Relaxed structures: Cd2Zn4S3Te3

In Cd2Zn4S3Te3, one Cd atom in 6 (next to 2 S and 2 Te) was replaced by Ga, In or Hg. All runs used one cell of 36 atoms, in which the atoms and the lattice relaxed.

Cd2Zn4S3Te3 (Cm), relaxed in PBE:
{"group": "Cm", "cell": {"a": 13.971, "b": 4.223, "c": 11.939, "beta": 115.41}, "sites": [["Cd", "2a", 0.1675, 0.5, 0.5534], ["Cd", "2a", 0.3185, 0, 0.9259], ["S", "2a", 0.1597, 0, 0.9762], ["S", "2a", 0.1682, 0, 0.4333], ["S", "2a", 0.3328, 0.5, 0.2901], ["Te", "2a", 0.0069, 0.5, 0.1422], ["Te", "2a", 0.3373, 0.5, 0.7863], ["Te", "2a", 0.4963, 0, 0.6199], ["Zn", "2a", 0.0189, 0, 0.7693], ["Zn", "2a", 0.1766, 0.5, 0.0924], ["Zn", "2a", 0.3215, 0, 0.3949], ["Zn", "2a", 0.4957, 0.5, 0.266]]}

Ga substituting for Cd (next to 2 S and 2 Te) in Cd2Zn4S3Te3 (Cm), 1 in 6, relaxed in r2SCAN:
36
Lattice="6.9055 -6.2918 -0.0156 -6.9055 -6.2918 0.0156 5.0463 0 -10.6331" pbc="T T T"
Zn 0.108 -8.394 -9.654
Zn 7.02 -6.292 -9.668
Zn 0.108 -4.189 -9.654
Te 4.42 -10.472 -9.079
Te 4.408 -6.292 -9.13
Te 4.42 -2.112 -9.079
Zn 3.61 -8.362 -7.785
Zn 10.547 -6.292 -7.798
Zn 3.61 -4.221 -7.785
S 8.171 -6.292 -7.553
S 1.249 -8.398 -7.536
S 1.249 -4.186 -7.536
Zn 7.491 -8.366 -6.451
Zn 0.614 -6.292 -6.476
Zn 7.491 -4.218 -6.451
S 5.144 -8.279 -5.96
S -1.69 -6.292 -6.008
S 5.144 -4.305 -5.96
Cd -2.324 -8.398 -4.759
Ga 4.565 -6.292 -4.758
Cd -2.324 -4.186 -4.759
Te 1.943 -6.292 -4.06
Te 1.873 -10.482 -4.047
Te 1.873 -2.101 -4.047
Zn 1.477 -8.392 -2.453
Zn -5.491 -6.292 -2.476
Zn 1.477 -4.191 -2.453
Te 5.684 -6.292 -2.352
Te -1.13 -8.369 -2.276
Te -1.13 -4.215 -2.276
Cd 4.793 -8.415 -0.799
Cd -2.179 -6.292 -0.798
Cd 4.793 -4.168 -0.799
S -4.635 -6.292 -0.255
S 2.336 -8.386 -0.247
S 2.336 -4.197 -0.247

Ga substituting for Cd (next to 2 S and 2 Te) in Cd2Zn4S3Te3 (Cm), 1 in 6, relaxed in PBE:
36
Lattice="6.9695 -6.3545 -0.0148 -6.9695 -6.3545 0.0148 5.0916 0 -10.7532" pbc="T T T"
Zn 0.113 -8.477 -9.763
Zn 7.089 -6.354 -9.775
Zn 0.113 -4.232 -9.763
Te 4.462 -10.576 -9.19
Te 4.452 -6.354 -9.235
Te 4.462 -2.133 -9.19
Zn 3.645 -8.447 -7.88
Zn 10.646 -6.354 -7.895
Zn 3.645 -4.262 -7.88
S 1.259 -8.479 -7.621
S 8.247 -6.354 -7.637
S 1.259 -4.23 -7.621
Zn 7.556 -8.448 -6.516
Zn 0.609 -6.354 -6.547
Zn 7.556 -4.261 -6.516
S -1.721 -6.354 -6.074
S 5.18 -8.37 -6.026
S 5.18 -4.339 -6.026
Cd -2.356 -8.478 -4.805
Ga 4.596 -6.354 -4.807
Cd -2.356 -4.231 -4.805
Te 1.884 -10.586 -4.087
Te 1.947 -6.354 -4.1
Te 1.884 -2.123 -4.087
Zn 1.489 -8.477 -2.476
Zn -5.539 -6.354 -2.503
Zn 1.489 -4.231 -2.476
Te 5.738 -6.354 -2.375
Te -1.143 -8.451 -2.305
Te -1.143 -4.258 -2.305
Cd 4.847 -8.501 -0.813
Cd -2.185 -6.354 -0.807
Cd 4.847 -4.208 -0.813
S 2.37 -8.47 -0.255
S -4.662 -6.354 -0.264
S 2.37 -4.239 -0.255

In substituting for Cd (next to 2 S and 2 Te) in Cd2Zn4S3Te3 (Cm), 1 in 6, relaxed in r2SCAN:
36
Lattice="6.9306 -6.3174 -0.029 -6.9306 -6.3174 0.029 5.0851 0 -10.7027" pbc="T T T"
Zn 0.133 -8.418 -9.708
Zn 7.065 -6.317 -9.719
Zn 0.133 -4.217 -9.708
Te 4.459 -10.535 -9.172
Te 4.461 -6.317 -9.156
Te 4.459 -2.1 -9.172
Zn 3.666 -8.432 -7.87
Zn 10.596 -6.317 -7.884
Zn 3.666 -4.203 -7.87
S 1.301 -8.415 -7.595
S 8.226 -6.317 -7.606
S 1.301 -4.219 -7.595
Zn 7.569 -8.435 -6.522
Zn 0.617 -6.317 -6.518
Zn 7.569 -4.2 -6.522
S 5.231 -8.47 -6.083
S -1.695 -6.317 -6.065
S 5.231 -4.165 -6.083
Cd -2.336 -8.383 -4.764
In 4.581 -6.317 -4.825
Cd -2.336 -4.252 -4.764
Te 1.881 -10.524 -4.063
Te 1.881 -2.111 -4.063
Te 1.815 -6.317 -4.036
Zn -5.477 -6.317 -2.463
Zn 1.438 -8.448 -2.445
Zn 1.438 -4.187 -2.445
Te -1.168 -8.415 -2.267
Te 5.758 -6.317 -2.271
Te -1.168 -4.219 -2.267
Cd 4.771 -8.451 -0.803
Cd -2.148 -6.317 -0.766
Cd 4.771 -4.184 -0.803
S 2.321 -8.421 -0.242
S -4.612 -6.317 -0.24
S 2.321 -4.214 -0.242

In substituting for Cd (next to 2 S and 2 Te) in Cd2Zn4S3Te3 (Cm), 1 in 6, relaxed in PBE:
36
Lattice="6.9932 -6.3796 -0.0246 -6.9932 -6.3796 0.0246 5.1239 0 -10.8201" pbc="T T T"
Zn 0.134 -8.501 -9.82
Zn 7.129 -6.38 -9.827
Zn 0.134 -4.259 -9.82
Te 4.496 -10.635 -9.272
Te 4.497 -6.38 -9.267
Te 4.496 -2.124 -9.272
Zn 3.689 -8.509 -7.962
Zn 10.688 -6.38 -7.972
Zn 3.689 -4.25 -7.962
S 1.3 -8.498 -7.68
S 8.293 -6.38 -7.69
S 1.3 -4.261 -7.68
Zn 7.623 -8.513 -6.586
Zn 0.608 -6.38 -6.597
Zn 7.623 -4.247 -6.586
S 5.256 -8.538 -6.139
S -1.73 -6.38 -6.127
S 5.256 -4.222 -6.139
Cd -2.368 -8.472 -4.818
In 4.604 -6.38 -4.842
Cd -2.368 -4.287 -4.818
Te 1.89 -10.628 -4.107
Te 1.81 -6.38 -4.08
Te 1.89 -2.131 -4.107
Zn 1.456 -8.534 -2.47
Zn -5.515 -6.38 -2.495
Zn 1.456 -4.225 -2.47
Te -1.178 -8.497 -2.302
Te 5.819 -6.38 -2.279
Te -1.178 -4.262 -2.302
Cd 4.83 -8.541 -0.808
Cd -2.154 -6.38 -0.784
Cd 4.83 -4.218 -0.808
S 2.358 -8.505 -0.252
S -4.638 -6.38 -0.252
S 2.358 -4.254 -0.252

Hg substituting for Cd (next to 2 S and 2 Te) in Cd2Zn4S3Te3 (Cm), 1 in 6, relaxed in r2SCAN:
36
Lattice="6.9242 -6.2736 -0.0148 -6.9242 -6.2736 0.0148 5.0586 0 -10.6854" pbc="T T T"
Zn 0.11 -8.362 -9.689
Zn 7.032 -6.274 -9.703
Zn 0.11 -4.186 -9.689
Te 4.436 -10.453 -9.158
Te 4.435 -6.274 -9.167
Te 4.436 -2.094 -9.158
Zn 10.578 -6.274 -7.855
Zn 3.654 -8.358 -7.836
Zn 3.654 -4.189 -7.836
S 1.278 -8.364 -7.583
S 8.203 -6.274 -7.599
S 1.278 -4.184 -7.583
Zn 7.517 -8.36 -6.484
Zn 0.594 -6.274 -6.484
Zn 7.517 -4.188 -6.484
S 5.209 -8.361 -6.074
S -1.716 -6.274 -6.054
S 5.209 -4.186 -6.074
Cd -2.337 -8.372 -4.781
Cd -2.337 -4.175 -4.781
Hg 4.549 -6.274 -4.72
Te 1.878 -10.454 -4.069
Te 1.843 -6.274 -4.056
Te 1.878 -2.093 -4.069
Zn 1.426 -8.375 -2.462
Zn -5.476 -6.274 -2.463
Zn 1.426 -4.172 -2.462
Te -1.175 -8.368 -2.285
Te 5.774 -6.274 -2.26
Te -1.175 -4.179 -2.285
Cd 4.775 -8.373 -0.791
Cd -2.141 -6.274 -0.788
Cd 4.775 -4.174 -0.791
S 2.321 -8.367 -0.253
S 2.321 -4.18 -0.253
S -4.597 -6.274 -0.242

Hg substituting for Cd (next to 2 S and 2 Te) in Cd2Zn4S3Te3 (Cm), 1 in 6, relaxed in PBE:
36
Lattice="6.9873 -6.3365 -0.014 -6.9873 -6.3365 0.014 5.1033 0 -10.8017" pbc="T T T"
Zn 0.115 -8.445 -9.796
Zn 7.1 -6.337 -9.808
Zn 0.115 -4.228 -9.796
Te 4.478 -10.559 -9.263
Te 4.478 -6.337 -9.271
Te 4.478 -2.114 -9.263
Zn 3.69 -8.443 -7.928
Zn 10.675 -6.337 -7.946
Zn 3.69 -4.23 -7.928
S 1.289 -8.447 -7.666
S 8.275 -6.337 -7.68
S 1.289 -4.226 -7.666
Zn 0.591 -6.337 -6.552
Zn 7.577 -8.444 -6.547
Zn 7.577 -4.229 -6.547
S 5.245 -8.448 -6.133
S -1.743 -6.337 -6.117
S 5.245 -4.225 -6.133
Hg 4.578 -6.337 -4.765
Cd -2.365 -4.219 -4.828
Cd 4.622 -2.118 -4.842
Te 1.892 -10.559 -4.111
Te 1.848 -6.337 -4.097
Te 1.892 -2.114 -4.111
Zn 1.437 -8.46 -2.486
Zn -5.525 -6.337 -2.489
Zn 1.437 -4.213 -2.486
Te -1.188 -8.452 -2.311
Te 5.826 -6.337 -2.286
Te -1.188 -4.222 -2.311
Cd 4.829 -8.457 -0.802
Cd -2.15 -6.337 -0.8
Cd 4.829 -4.216 -0.802
S 2.354 -8.451 -0.262
S -4.626 -6.337 -0.251
S 2.354 -4.222 -0.262
